Relaxed structures: V2CoAl

One point defect at a time was put into V2CoAl: Al vacancy; V vacancy (next to 5 Al, 4 Co and 5 V). The perfect cell has 32 atoms. Its lattice was held, and the atoms relaxed.

V2CoAl (I4/mmm), spin-polarized, relaxed in PBEsol:
{"group": "I4/mmm", "cell": {"a": 4.021, "c": 12.183}, "sites": [["Al", "4e", 0, 0, 0.3596], ["Co", "4d", 0, 0.5, 0.25], ["V", "4c", 0, 0.5, 0], ["V", "4e", 0, 0, 0.1257]]}

A neutral Al vacancy in V2CoAl (I4/mmm), 32-atom cell, spin-polarized, relaxed in PBEsol:
{"group": "I4mm", "cell": {"a": 5.687, "c": 24.366}, "sites": [["Al", "2a", 0, 0, 0.0734], ["Al", "2a", 0, 0, 0.4328], ["Al", "2a", 0, 0, 0.5629], ["Al", "4b", 0, 0.5, 0.1794], ["Al", "4b", 0, 0.5, 0.3218], ["Co", "8c", 0.2393, 0.2393, 0.8791], ["Co", "8c", 0.2451, 0.2451, 0.6232], ["V", "2a", 0, 0, 0.1875], ["V", "2a", 0, 0, 0.3168], ["V", "2a", 0, 0, 0.6869], ["V", "2a", 0, 0, 0.8155], ["V", "4b", 0, 0.5, 0.0609], ["V", "4b", 0, 0.5, 0.4351], ["V", "8c", 0.2289, 0.2289, 0.9969], ["V", "8c", 0.2494, 0.2494, 0.2508]]}

A neutral V vacancy (next to 5 Al, 4 Co and 5 V) in V2CoAl (I4/mmm), 32-atom cell, spin-polarized, relaxed in PBEsol:
{"group": "I4mm", "cell": {"a": 5.687, "c": 24.366}, "sites": [["Al", "2a", 0, 0, 0.0735], ["Al", "2a", 0, 0, 0.4335], ["Al", "2a", 0, 0, 0.5661], ["Al", "2a", 0, 0, 0.9224], ["Al", "4b", 0, 0.5, 0.1813], ["Al", "4b", 0, 0.5, 0.3214], ["Co", "8c", 0.2408, 0.2408, 0.3753], ["Co", "8c", 0.2477, 0.2477, 0.6254], ["V", "2a", 0, 0, 0.1886], ["V", "2a", 0, 0, 0.3117], ["V", "2a", 0, 0, 0.6826], ["V", "4b", 0, 0.5, 0.0627], ["V", "4b", 0, 0.5, 0.4358], ["V", "8c", 0.2379, 0.2379, 0.9997], ["V", "8c", 0.239, 0.239, 0.7513]]}
